Relaxed structures from a DFT study of interstitial B in AlAs (F-43m)

They can include metastable forms and reference structures, such as a clean host or a free molecule. Learned potentials proposed many of the starting structures, and made any amorphous part.

A periodic cell (Al27As27B, charge +3), relaxed in r2SCAN:
55
Lattice="-8.5181 0 8.5181 0 8.5181 8.5181 -8.5181 8.5181 0" pbc="T T T"
Al -2.849 2.843 0.059
Al -5.673 5.657 0.061
Al -0.057 2.782 2.784
Al -2.868 5.653 2.849
Al -5.749 8.478 2.772
Al -2.842 0.05 2.851
Al -5.663 2.829 2.857
Al -8.459 5.657 2.851
As -4.257 4.252 4.263
As -7.091 7.112 4.279
As -9.924 9.941 4.288
Al -5.673 0.05 5.679
Al -8.463 2.844 5.673
Al -2.854 2.846 5.667
Al -11.351 5.692 5.691
Al -5.668 5.652 5.654
Al -8.519 8.511 5.7
Al -5.69 11.373 5.718
As -7.096 4.286 7.109
As -9.936 7.103 7.102
As -4.2 7.117 7.101
As -12.752 9.94 7.113
As -7.094 9.936 7.1
As -9.915 12.827 7.123
Al -1.361 7.205 7.162
Al -5.736 2.782 8.463
Al -8.521 5.7 8.516
Al -11.339 8.51 8.518
B -16.994 8.535 8.565
Al -5.68 8.55 8.556
Al -8.47 11.34 8.567
Al -11.43 14.113 8.624
As -15.779 9.797 9.775
As -9.792 15.754 9.843
As -9.929 4.286 9.942
As -12.762 7.113 9.945
As -7.096 7.102 9.939
As -9.939 9.938 9.943
As -4.259 9.945 9.954
As -12.841 12.723 9.973
As -7.075 12.761 9.965
Al -11.32 11.374 11.349
Al -5.678 5.714 11.365
Al -8.482 8.55 11.355
As -12.873 10.013 12.683
As -15.588 12.722 12.718
As -9.939 7.119 12.835
As -7.088 9.946 12.779
As -9.941 12.786 12.785
As -12.772 15.619 12.787
Al -11.469 8.655 14.088
Al -16.936 14.115 14.125
As -12.774 12.785 15.617
As -9.793 9.844 15.766
As -15.716 15.755 15.766

A periodic cell (Al27As27B, charge +1), relaxed in r2SCAN:
55
Lattice="-8.5181 0 8.5181 0 8.5181 8.5181 -8.5181 8.5181 0" pbc="T T T"
Al -0.009 0.016 0.016
Al -5.712 5.71 0.013
Al -5.672 2.846 2.848
Al -8.486 5.691 2.834
Al -11.322 8.514 2.807
Al -5.692 8.486 2.836
Al -2.842 5.678 2.85
As -4.259 4.265 4.261
As -7.101 7.102 4.274
As -9.931 9.94 4.265
Al -5.697 0.014 5.7
Al -8.488 2.838 5.689
Al -2.843 2.848 5.672
Al -11.268 5.696 5.685
Al -5.676 5.678 5.682
Al -8.534 8.505 5.688
Al -2.829 8.488 5.698
Al -5.732 11.196 5.746
Al -8.521 14.228 5.716
As -7.103 4.279 7.104
As -9.956 7.143 7.146
As -4.27 7.103 7.105
As -12.771 9.943 7.089
As -9.935 12.778 7.089
As -7.184 9.909 7.185
Al -5.686 2.837 8.487
Al -8.52 5.691 8.518
Al -2.828 5.691 8.489
Al -5.685 8.505 8.535
Al -11.36 8.579 8.573
Al -8.587 11.368 8.59
As -9.931 4.271 9.938
As -12.77 7.095 9.937
As -15.592 9.935 9.932
As -4.265 9.939 9.935
As -12.797 12.806 9.872
As -7.088 12.778 9.94
As -9.926 15.603 9.93
As -7.15 7.145 9.955
As -10.045 10.044 10.042
Al -5.684 5.704 11.261
Al -17.016 11.327 11.331
Al -8.576 8.583 11.361
Al -11.537 11.537 11.537
As -9.93 7.097 12.777
As -12.809 9.877 12.814
As -7.09 9.943 12.775
As -15.557 12.787 12.838
As -9.873 12.806 12.799
As -12.793 15.595 12.797
B -13.111 13.013 13.102
As -9.926 9.936 15.601
As -12.83 12.791 15.572
As -15.628 15.645 15.633
Al -11.326 11.328 17.025

A periodic cell (Al27As27B, charge -1), relaxed in r2SCAN:
55
Lattice="-8.5181 0 8.5181 0 8.5181 8.5181 -8.5181 8.5181 0" pbc="T T T"
B -7.22 7.832 0.752
Al -8.097 6.411 2.121
Al -5.805 8.287 2.499
Al -5.732 2.914 2.866
Al -8.577 11.317 2.864
As -7.137 7.142 4.232
As -4.247 4.301 4.267
As -10.007 9.936 4.288
Al -5.759 5.694 5.621
Al -2.954 8.537 5.604
Al -2.826 2.908 5.719
Al -8.533 8.514 5.665
Al -14.159 8.588 5.743
As -7.149 4.255 7.045
As -9.939 7.066 7.047
As -4.353 7.111 7.057
As -12.716 9.979 7.148
As -7.135 9.961 7.083
As -9.951 12.862 7.171
Al -5.723 2.855 8.465
Al -13.963 5.583 8.483
Al -3.04 5.641 8.522
Al -8.525 5.673 8.499
Al -11.25 8.518 8.514
Al -5.735 8.531 8.518
Al -2.857 11.323 8.512
Al -8.505 11.401 8.54
Al -0.566 8.489 8.738
As -15.709 9.974 9.813
As -9.923 4.223 9.927
As -12.553 7.018 9.9
As -7.042 12.848 9.868
As -7.131 7.1 9.952
As -9.914 9.983 9.965
As -4.35 9.992 9.954
As -12.876 12.712 9.972
As -10.4 15.55 10.117
Al -11.238 5.662 11.408
Al -5.731 5.664 11.381
Al -8.509 8.55 11.388
Al -11.366 11.36 11.436
Al -3.077 8.568 11.488
As -12.9 9.822 12.586
As -9.867 12.849 12.62
As -7.102 9.976 12.823
As -15.663 12.776 12.829
As -9.885 7.125 12.858
As -12.881 15.578 12.88
Al -14.182 11.266 14.109
Al -8.634 11.41 14.126
Al -11.297 14.094 14.107
Al -16.97 14.294 14.356
As -12.717 12.667 15.514
As -10.012 9.918 15.565
As -15.369 15.685 15.806

A periodic cell (Al27As27B, atomic moments summing to 0.5 μB), relaxed in r2SCAN:
55
Lattice="-8.5181 0 8.5181 0 8.5181 8.5181 -8.5181 8.5181 0" pbc="T T T"
B -7.134 7.764 0.828
Al -8.092 6.312 2.222
Al -5.7 8.386 2.722
Al -5.709 2.879 2.851
Al -8.58 11.304 2.875
As -4.254 4.271 4.265
As -7.107 7.147 4.277
As -9.997 9.904 4.275
Al -5.722 5.678 5.643
Al -2.93 8.517 5.624
Al -5.69 11.31 5.647
Al -5.681 0.075 5.72
Al -2.835 2.864 5.694
Al -8.542 8.512 5.69
Al -8.526 14.226 5.793
As -7.134 4.258 7.055
As -9.952 7.08 7.079
As -4.335 7.111 7.069
As -7.137 9.948 7.095
As -12.739 9.957 7.126
As -9.97 12.805 7.155
Al -5.716 2.838 8.451
Al -14.047 5.618 8.525
Al -3.014 5.628 8.501
Al -8.528 5.67 8.499
Al -11.298 8.519 8.526
Al -5.735 8.52 8.518
Al -8.517 11.375 8.537
Al -2.883 11.358 8.511
Al -0.471 8.526 8.571
As -15.663 9.893 9.837
As -9.921 4.217 9.928
As -12.626 7.041 9.941
As -7.139 7.098 9.939
As -4.33 9.969 9.932
As -7.048 12.8 9.877
As -9.928 9.964 9.957
As -12.886 12.729 9.954
As -10.282 15.595 9.99
Al -11.266 5.641 11.409
Al -5.749 5.67 11.368
Al -8.512 8.542 11.373
Al -3.026 8.545 11.433
Al -11.352 11.395 11.395
As -9.882 12.906 12.613
As -12.842 9.911 12.679
As -9.899 7.117 12.833
As -7.113 9.976 12.798
As -15.669 12.77 12.818
As -12.889 15.599 12.841
Al -8.606 11.454 14.091
Al -11.32 14.151 14.117
As -10.031 9.997 15.515
As -12.748 12.739 15.532
As -15.505 15.696 15.784

A periodic cell (Al27As27B, charge +2, atomic moments summing to 0.4 μB), relaxed in r2SCAN:
55
Lattice="-8.5181 0 8.5181 0 8.5181 8.5181 -8.5181 8.5181 0" pbc="T T T"
Al -2.846 2.833 0.05
Al -5.676 5.668 0.057
Al -2.839 0.046 2.842
Al -0.044 2.795 2.786
Al -8.463 5.667 2.847
Al -2.851 5.666 2.848
Al -5.733 8.493 2.787
Al -5.661 2.841 2.86
As -4.25 4.262 4.271
As -7.089 7.113 4.274
As -9.928 9.943 4.276
Al -5.681 0.046 5.684
Al -8.472 2.834 5.674
Al -2.842 2.842 5.678
Al -11.356 5.693 5.685
Al -5.671 5.667 5.671
Al -8.518 8.517 5.692
Al -5.687 11.368 5.701
As -7.103 4.278 7.1
As -9.938 7.107 7.099
As -4.239 7.109 7.118
As -12.762 9.943 7.11
As -7.096 9.941 7.097
As -9.917 12.793 7.121
Al -1.331 7.217 7.191
Al -5.735 2.794 8.475
Al -8.525 5.692 8.512
Al -11.345 8.517 8.519
Al -5.695 8.535 8.54
Al -8.492 11.336 8.547
B -16.972 8.556 8.587
Al -11.412 14.125 8.608
As -15.762 9.82 9.792
As -9.937 4.278 9.935
As -12.764 7.113 9.948
As -7.106 7.101 9.933
As -9.943 9.943 9.944
As -4.271 9.941 9.947
As -9.784 15.76 9.861
As -12.841 12.727 9.967
As -7.083 12.758 9.955
Al -8.499 8.536 11.344
Al -5.686 5.7 11.353
Al -11.34 11.368 11.353
As -12.842 9.989 12.717
As -15.589 12.728 12.717
As -9.922 7.109 12.797
As -7.092 9.942 12.769
As -9.945 12.785 12.781
As -12.781 15.619 12.778
Al -11.442 8.605 14.113
Al -16.951 14.125 14.143
As -12.777 12.785 15.615
As -9.786 9.854 15.771
As -15.7 15.76 15.773

A periodic cell (Al27As27B, charge +3), relaxed in r2SCAN:
55
Lattice="-8.5181 0 8.5181 0 8.5181 8.5181 -8.5181 8.5181 0" pbc="T T T"
Al -8.55 8.525 0.08
Al -2.927 5.625 2.706
Al -0.036 2.817 2.788
Al -5.744 8.514 2.78
As -4.287 4.273 4.234
As -7.143 7.111 4.192
As -9.973 9.937 4.191
Al -0.037 5.565 5.549
Al -2.855 2.823 5.61
Al -5.737 5.705 5.613
Al -8.56 8.518 5.602
As -7.147 4.293 7.041
As -9.982 7.108 7.004
As -4.306 7.117 7.024
As -7.143 9.942 7.005
As -9.982 12.773 7.041
As -12.798 9.958 7.053
Al -5.713 2.87 8.432
Al -2.891 5.687 8.427
Al -8.575 5.751 8.462
Al -11.33 8.513 8.461
Al -5.772 8.543 8.455
Al -8.534 11.305 8.46
Al -2.948 11.438 8.531
Al -5.625 14.115 8.537
As -9.933 4.264 9.873
As -12.807 7.144 9.871
As -4.298 9.915 9.872
As -15.623 9.976 9.871
As -12.818 12.798 9.851
As -7.158 12.773 9.876
As -9.997 15.602 9.871
As -7.279 7.261 9.976
As -9.825 9.807 9.992
Al -5.759 5.728 11.246
B -8.565 8.513 11.167
Al -11.365 11.332 11.25
Al -5.651 11.414 11.239
Al -2.857 8.522 11.298
Al -8.544 14.226 11.291
As -9.839 7.253 12.504
As -7.281 9.814 12.52
As -10.017 12.822 12.649
As -12.851 9.99 12.654
As -15.623 12.774 12.665
As -12.81 15.601 12.667
Al -5.59 8.523 14.084
Al -11.514 8.552 14.051
Al -14.257 11.354 14.125
Al -8.585 11.499 14.064
Al -11.39 14.222 14.113
Al -8.534 8.533 14.177
As -9.981 9.949 15.535
As -12.809 12.781 15.509
As -15.643 15.609 15.542

A periodic cell (Al27As27B, charge +2, atomic moments summing to 0.5 μB), relaxed in r2SCAN:
55
Lattice="-8.5181 0 8.5181 0 8.5181 8.5181 -8.5181 8.5181 0" pbc="T T T"
As -7.087 7.106 4.229
As -9.909 9.905 4.221
As -4.149 4.372 4.372
B -2.111 4.984 4.959
Al -5.717 5.759 5.736
Al -8.508 8.492 5.661
Al -2.899 8.558 5.728
Al -11.345 11.2 5.652
As -10.071 12.886 6.986
As -7.09 4.253 7.069
As -9.928 7.087 7.069
As -4.315 7.167 7.141
As -12.797 9.915 7.1
As -7.097 9.948 7.054
Al -5.682 2.849 8.505
Al -8.511 5.668 8.471
Al -2.912 5.764 8.547
Al -11.339 8.496 8.479
Al -8.458 11.322 8.501
Al -5.723 8.568 8.554
As -9.906 4.225 9.878
As -12.794 7.123 9.905
As -7.096 7.064 9.922
As -15.61 9.939 9.908
As -9.947 9.939 9.907
As -4.222 9.948 9.928
As -12.762 12.771 9.913
As -7.082 12.813 9.913
As -9.922 15.625 9.918
Al -11.33 5.668 11.18
Al -8.513 2.831 11.335
Al -14.201 8.539 11.342
Al -8.456 8.524 11.284
Al -5.667 11.322 11.29
Al -11.345 11.37 11.342
Al -14.165 14.182 11.337
Al -8.521 14.207 11.348
Al -11.352 17.01 11.343
As -12.757 9.938 12.744
As -15.573 12.739 12.73
As -9.923 12.779 12.746
As -10.022 7.022 12.843
As -7.08 9.941 12.771
As -12.766 15.603 12.756
Al -16.887 14.174 14.143
Al -14.159 11.347 14.172
Al -8.517 11.371 14.167
Al -11.341 14.186 14.166
Al -14.178 17.011 14.167
As -9.916 9.941 15.581
As -12.76 12.774 15.583
As -15.608 15.629 15.609
Al -8.52 8.531 17.02
Al -11.347 11.349 16.984
Al -14.167 14.19 16.988

A periodic cell (Al27As27B, charge +1), relaxed in r2SCAN:
55
Lattice="-8.5181 0 8.5181 0 8.5181 8.5181 -8.5181 8.5181 0" pbc="T T T"
Al -5.666 2.861 2.825
Al -5.708 8.52 2.846
Al -8.504 11.314 2.852
As -4.183 4.29 4.167
As -7.108 7.086 4.255
As -9.952 9.914 4.259
Al -5.611 5.668 5.594
Al -2.852 2.847 5.652
Al -0.025 5.683 5.699
Al -8.477 8.533 5.668
Al -2.869 8.53 5.697
As -6.977 4.141 6.967
As -9.854 7.066 7.149
As -4.28 7.095 7.093
As -12.732 9.894 7.085
As -7.111 9.971 7.086
As -9.967 12.782 7.093
Al -8.413 5.413 8.387
Al -2.857 5.683 8.514
Al -5.691 8.544 8.459
Al -0.018 8.507 8.513
Al -14.151 11.289 8.513
Al -2.867 11.324 8.492
Al -8.524 11.393 8.499
Al -5.723 14.199 8.515
Al -11.358 8.491 8.599
B -9.518 7.133 9.542
As -7.181 7.08 9.843
As -9.91 4.205 9.902
As -12.839 7.102 9.932
As -15.622 9.927 9.922
As -4.278 9.919 9.931
As -9.949 10.005 9.936
As -12.811 12.787 9.926
As -7.118 12.782 9.939
As -9.952 15.61 9.931
Al -11.249 5.786 11.233
Al -2.848 8.502 11.345
Al -8.536 14.199 11.35
Al -8.612 8.519 11.368
Al -11.411 11.384 11.391
Al -14.24 14.164 11.378
As -7.091 9.918 12.721
As -9.959 7.113 12.823
As -12.804 9.937 12.783
As -15.657 12.778 12.787
As -9.945 12.785 12.788
As -12.797 15.617 12.774
Al -8.528 11.301 14.14
Al -5.696 8.518 14.194
Al -14.206 11.374 14.186
Al -11.398 14.162 14.212
As -9.942 9.937 15.607
As -12.804 12.778 15.635
As -15.634 15.624 15.609

A periodic cell (Al27As27B, charge +1), relaxed in r2SCAN:
55
Lattice="-8.5181 0 8.5181 0 8.5181 8.5181 -8.5181 8.5181 0" pbc="T T T"
Al -2.828 2.833 0.023
Al -5.673 5.673 0.012
Al -2.848 0.015 2.834
Al -5.674 2.852 2.845
Al -8.505 5.671 2.846
Al -0.111 3.042 3.033
Al -5.523 8.442 2.997
As -4.259 4.272 4.258
As -7.109 7.117 4.27
As -9.941 9.934 4.272
Al -5.684 0.016 5.672
Al -8.494 2.834 5.689
Al -2.837 2.855 5.68
Al -11.335 5.703 5.702
Al -5.667 5.7 5.677
Al -0.014 5.706 5.709
Al -2.797 8.513 5.723
Al -8.497 8.553 5.711
As -7.106 4.297 7.1
As -9.923 7.13 7.114
As -4.255 7.112 7.106
As -12.762 9.936 7.095
As -7.08 9.962 7.121
As -9.933 12.781 7.104
Al -5.486 3.044 8.404
Al -0.128 8.298 8.397
Al -8.498 5.725 8.54
Al -2.811 5.706 8.504
Al -5.666 8.529 8.528
Al -11.328 8.552 8.541
Al -8.509 11.376 8.528
B -15.979 9.403 9.579
As -9.936 4.295 9.932
As -12.767 7.117 9.929
As -4.256 9.952 9.947
As -7.089 12.787 9.946
As -7.077 7.12 9.959
As -9.918 9.962 9.957
As -12.684 12.867 9.967
As -9.975 15.573 9.977
As -14.999 10.634 10.548
Al -11.358 5.7 11.37
Al -8.51 8.528 11.369
Al -11.313 11.384 11.382
Al -14.173 14.237 11.38
As -9.93 7.112 12.783
As -7.09 9.95 12.779
As -9.909 12.8 12.818
As -12.752 15.642 12.804
As -12.689 9.97 12.864
As -15.585 12.867 12.871
Al -14.173 11.382 14.242
As -9.923 9.955 15.629
As -12.737 12.799 15.647
As -15.579 15.578 15.581

A periodic cell (Al27As27B, atomic moments summing to 0.5 μB), relaxed in r2SCAN:
55
Lattice="-8.5181 0 8.5181 0 8.5181 8.5181 -8.5181 8.5181 0" pbc="T T T"
Al -2.773 0.134 2.778
Al -5.681 2.878 2.816
Al -5.702 8.387 2.784
As -4.247 4.262 4.25
As -7.123 7.062 4.261
As -9.875 10.002 4.262
Al -5.663 0.115 5.666
Al -8.513 2.87 5.659
Al -2.816 2.874 5.683
Al -5.673 5.662 5.676
Al -2.785 8.389 5.697
Al -8.547 8.482 5.681
Al -5.696 10.99 5.687
Al -8.488 14.213 5.729
As -7.098 4.265 7.1
As -9.973 7.112 7.114
As -4.257 7.064 7.125
As -12.744 9.984 7.113
As -9.914 12.793 7.117
As -7.186 9.865 7.202
Al -8.506 0.03 8.499
Al -5.659 2.865 8.51
Al -8.491 5.718 8.515
Al -11.334 14.195 8.537
Al -5.673 8.472 8.562
Al -11.308 8.585 8.574
Al -8.611 11.32 8.617
As -9.906 4.25 9.904
As -12.753 7.045 9.883
As -15.563 9.922 9.923
As -4.259 10.005 9.876
As -12.8 12.824 9.914
As -7.115 12.799 9.916
As -9.921 15.656 9.92
As -7.084 7.094 10.012
As -10.082 10.06 10.092
Al -11.34 5.652 11.341
Al -8.561 8.581 11.313
Al -16.951 11.346 11.331
Al -8.539 14.198 11.338
Al -14.054 14.247 11.444
Al -11.881 11.73 11.877
As -7.108 9.989 12.748
As -12.722 15.837 12.742
As -9.883 7.045 12.752
As -12.796 9.659 12.791
As -9.925 12.834 12.807
As -15.516 12.773 12.886
B -13.333 12.811 13.309
Al -11.403 14.28 14.091
As -12.881 12.807 15.489
As -9.931 9.928 15.558
As -15.591 15.686 15.583
Al -11.34 11.358 16.94
Al -14.249 14.221 17.001

A periodic cell (Al27As27B, atomic moments summing to 0.5 μB), relaxed in r2SCAN:
55
Lattice="-8.5181 0 8.5181 0 8.5181 8.5181 -8.5181 8.5181 0" pbc="T T T"
Al -2.825 0.026 2.844
Al -2.823 5.591 2.859
As -7.062 7.059 4.234
As -9.891 9.949 4.245
As -4.259 4.215 4.282
Al -8.469 8.495 5.632
Al -8.501 2.889 5.687
Al -5.68 5.643 5.71
Al -14.202 8.522 5.736
Al -11.271 11.379 5.658
As -9.839 6.983 7.02
As -4.271 7.147 7.064
As -12.615 9.922 7.108
As -7.089 9.955 7.057
As -9.943 12.85 7.091
As -6.965 4.153 7.182
Al -8.505 11.395 8.427
Al -8.497 0.042 8.53
Al -8.434 5.599 8.51
Al -2.821 5.803 8.502
Al -11.338 8.195 8.478
Al -5.683 8.547 8.504
Al -5.703 14.109 8.498
Al -13.934 11.301 8.783
B -12.158 10.013 9.32
As -9.976 9.959 9.778
As -9.911 4.235 9.927
As -12.79 6.928 9.943
As -7.152 7.167 9.916
As -4.254 9.941 9.933
As -7.124 12.736 9.935
As -15.582 9.932 9.963
As -12.802 13.087 9.981
As -9.901 15.665 9.951
Al -11.575 11.346 11.15
Al -14.133 8.492 11.299
Al -16.993 11.361 11.35
Al -5.735 5.844 11.417
Al -8.591 8.53 11.351
Al -5.682 11.333 11.358
Al -8.536 14.172 11.363
As -12.795 9.943 12.742
As -9.985 12.696 12.681
As -9.979 7.105 12.762
As -7.116 9.935 12.786
As -15.614 12.825 12.774
As -12.754 15.681 12.831
Al -11.339 14.133 14.13
Al -8.515 5.726 14.184
Al -11.368 8.563 14.177
Al -14.19 11.365 14.156
As -9.92 9.948 15.601
As -12.765 12.757 15.59
As -15.61 15.619 15.65
Al -11.345 11.344 17.023

A periodic cell (Al27As27B, charge +1), relaxed in r2SCAN:
55
Lattice="-8.5181 0 8.5181 0 8.5181 8.5181 -8.5181 8.5181 0" pbc="T T T"
Al -2.838 0.009 2.834
Al -8.48 5.708 2.83
Al -0.013 2.85 2.853
Al -2.808 5.639 2.856
As -6.989 7.149 4.15
As -4.252 4.237 4.266
As -9.931 9.932 4.258
Al -5.667 5.707 5.643
Al -8.422 8.513 5.585
Al -8.507 2.85 5.679
Al -2.84 8.53 5.702
Al -11.296 11.377 5.678
Al -5.69 11.373 5.695
As -9.788 6.983 6.957
As -7.024 4.233 7.079
As -4.266 7.113 7.097
As -7.099 9.938 7.093
As -9.93 12.82 7.09
As -12.669 9.905 7.167
Al -11.222 8.237 8.391
Al -11.35 2.834 8.514
Al -8.451 5.616 8.512
Al -2.825 5.724 8.504
Al -5.675 8.53 8.517
Al -0.024 8.529 8.52
Al -8.518 11.382 8.459
Al -5.691 14.159 8.489
Al -14.19 11.345 8.604
B -12.364 9.981 9.521
As -10.013 9.919 9.84
As -9.924 4.257 9.925
As -12.729 7.036 9.894
As -7.116 7.116 9.926
As -4.252 9.94 9.931
As -15.665 9.953 9.938
As -7.103 12.758 9.931
As -12.771 12.851 9.938
As -9.934 15.629 9.944
Al -14.037 8.657 11.205
Al -5.667 11.348 11.345
Al -5.712 5.719 11.392
Al -8.544 8.493 11.382
Al -11.431 11.362 11.366
As -9.906 12.759 12.719
As -9.96 7.104 12.788
As -7.096 9.944 12.776
As -12.77 9.962 12.827
As -15.622 12.787 12.782
As -12.763 15.633 12.795
Al -11.346 14.14 14.138
Al -8.506 5.702 14.187
Al -14.22 17.009 14.222
As -9.929 9.954 15.608
As -12.761 12.776 15.605
As -15.626 15.622 15.641

A periodic cell (Al27As27B, charge +1), relaxed in r2SCAN:
55
Lattice="-8.5181 0 8.5181 0 8.5181 8.5181 -8.5181 8.5181 0" pbc="T T T"
Al -0.139 2.989 2.962
As -7.085 7.099 4.232
As -4.206 4.267 4.3
As -9.962 9.888 4.264
B -1.742 4.466 4.588
Al -5.679 5.714 5.693
Al -8.501 8.495 5.67
Al -11.421 11.189 5.722
As -9.992 12.789 7.026
As -7.089 4.264 7.067
As -9.941 7.107 7.078
As -4.263 7.135 7.086
As -7.08 9.944 7.053
As -12.857 9.896 7.165
Al -8.515 0.058 8.541
Al -14.182 5.694 8.496
Al -8.5 5.695 8.466
Al -2.871 5.716 8.502
Al -11.353 8.498 8.519
Al -5.681 8.541 8.505
Al -8.478 11.334 8.479
Al -5.735 2.852 8.559
As -9.94 4.286 9.855
As -12.804 7.129 9.945
As -7.079 7.093 9.905
As -9.932 9.944 9.905
As -4.228 9.943 9.903
As -12.76 12.781 9.912
As -7.083 12.794 9.909
As -9.927 15.617 9.908
As -15.7 10.028 10.005
Al -11.333 5.692 11.268
Al -5.642 5.694 11.324
Al -8.473 8.525 11.302
Al -2.849 8.491 11.325
Al -14.234 8.573 11.338
Al -5.653 11.333 11.304
Al -11.34 11.369 11.335
Al -8.513 14.201 11.336
As -12.76 9.95 12.746
As -9.938 7.103 12.773
As -7.083 9.951 12.757
As -15.554 12.807 12.765
As -9.928 12.789 12.75
As -12.775 15.625 12.766
Al -11.366 8.545 14.192
Al -5.695 8.505 14.179
Al -14.16 11.363 14.175
Al -8.514 11.372 14.166
Al -16.948 14.222 14.17
Al -11.347 14.201 14.169
As -9.923 9.952 15.585
As -12.773 12.801 15.593
As -15.628 15.655 15.64
Al -11.353 11.366 16.982

A periodic cell (Al27As27B, atomic moments summing to 0.4 μB), relaxed in r2SCAN:
55
Lattice="-8.5181 0 8.5181 0 8.5181 8.5181 -8.5181 8.5181 0" pbc="T T T"
Al -0.106 2.75 2.76
Al -8.513 5.683 2.846
Al -2.848 5.689 2.863
As -4.262 4.251 4.259
As -7.094 7.105 4.258
As -9.965 9.901 4.281
Al -2.836 2.852 5.685
Al -5.654 5.691 5.675
Al -8.51 8.493 5.691
Al -2.807 8.515 5.711
Al -5.665 11.342 5.7
Al -0.044 5.76 5.79
As -7.103 4.266 7.071
As -9.94 7.079 7.096
As -4.245 7.11 7.11
As -12.759 9.902 7.075
As -7.093 9.924 7.107
As -9.915 12.77 7.12
Al -5.766 2.743 8.422
Al -14.189 5.683 8.523
Al -8.518 5.657 8.516
Al -2.726 5.758 8.479
Al -11.345 8.493 8.526
Al -5.679 8.501 8.533
Al -8.499 11.339 8.538
Al -16.874 8.678 8.676
As -12.663 12.811 9.848
As -9.967 4.269 9.93
As -12.779 7.106 9.943
As -7.096 7.065 9.941
B -15.618 9.865 9.933
As -9.929 9.923 9.944
As -4.253 9.935 9.934
As -7.09 12.779 9.945
As -9.869 15.683 9.947
As -14.684 11.31 10.886
Al -14.322 8.552 11.234
Al -14.206 14.137 11.346
Al -8.503 8.501 11.358
Al -11.336 11.345 11.368
Al -5.68 11.34 11.356
Al -11.372 17.007 11.356
As -9.931 7.109 12.788
As -12.756 9.884 12.794
As -7.103 9.935 12.782
As -9.929 12.78 12.774
As -12.792 15.585 12.759
As -15.704 12.813 12.896
Al -8.536 11.348 14.197
Al -11.364 14.178 14.189
Al -14.196 17.008 14.179
As -12.779 12.781 15.625
As -9.896 9.929 15.658
As -15.606 15.681 15.681
Al -11.357 11.346 17.018

A periodic cell (Al27As27B, charge +2, atomic moments summing to 0.4 μB), relaxed in r2SCAN:
55
Lattice="-8.5181 0 8.5181 0 8.5181 8.5181 -8.5181 8.5181 0" pbc="T T T"
Al -0.04 0.014 0.047
As -4.299 4.268 4.202
As -7.14 7.11 4.185
As -9.973 9.941 4.187
Al -2.865 2.835 5.597
Al -0.044 5.581 5.56
Al -5.728 5.698 5.604
Al -8.556 8.523 5.599
Al -2.977 8.535 5.557
As -7.135 4.288 7.038
As -9.976 7.112 7.013
As -4.323 7.111 7.042
As -7.143 9.949 7.007
As -12.791 9.958 7.045
As -9.982 12.761 7.043
Al -5.707 2.866 8.438
Al -2.887 5.686 8.433
Al -8.571 5.738 8.468
Al -11.334 8.516 8.473
Al -5.772 8.55 8.469
Al -8.53 11.312 8.476
Al -2.956 11.423 8.517
Al -5.647 14.135 8.505
As -9.959 4.265 9.863
As -12.815 7.135 9.866
As -4.293 9.929 9.861
As -15.635 9.973 9.872
As -12.815 12.798 9.861
As -7.152 12.797 9.862
As -9.992 15.609 9.872
As -7.277 7.263 9.982
As -9.816 9.806 10.007
Al -11.434 5.635 11.224
B -8.546 8.514 11.194
Al -5.665 11.396 11.202
Al -8.568 2.83 11.291
Al -5.756 5.729 11.265
Al -14.253 8.522 11.292
Al -2.861 8.532 11.285
Al -11.357 11.334 11.27
Al -8.551 14.219 11.291
As -9.858 7.234 12.505
As -7.255 9.829 12.506
As -12.84 9.979 12.671
As -15.639 12.768 12.673
As -9.999 12.809 12.676
As -12.794 15.61 12.672
Al -5.618 8.532 14.072
Al -14.247 11.362 14.125
Al -8.561 11.439 14.068
Al -11.387 14.218 14.122
Al -8.557 8.53 14.15
As -9.992 9.96 15.55
As -12.815 12.791 15.516
As -15.638 15.607 15.548
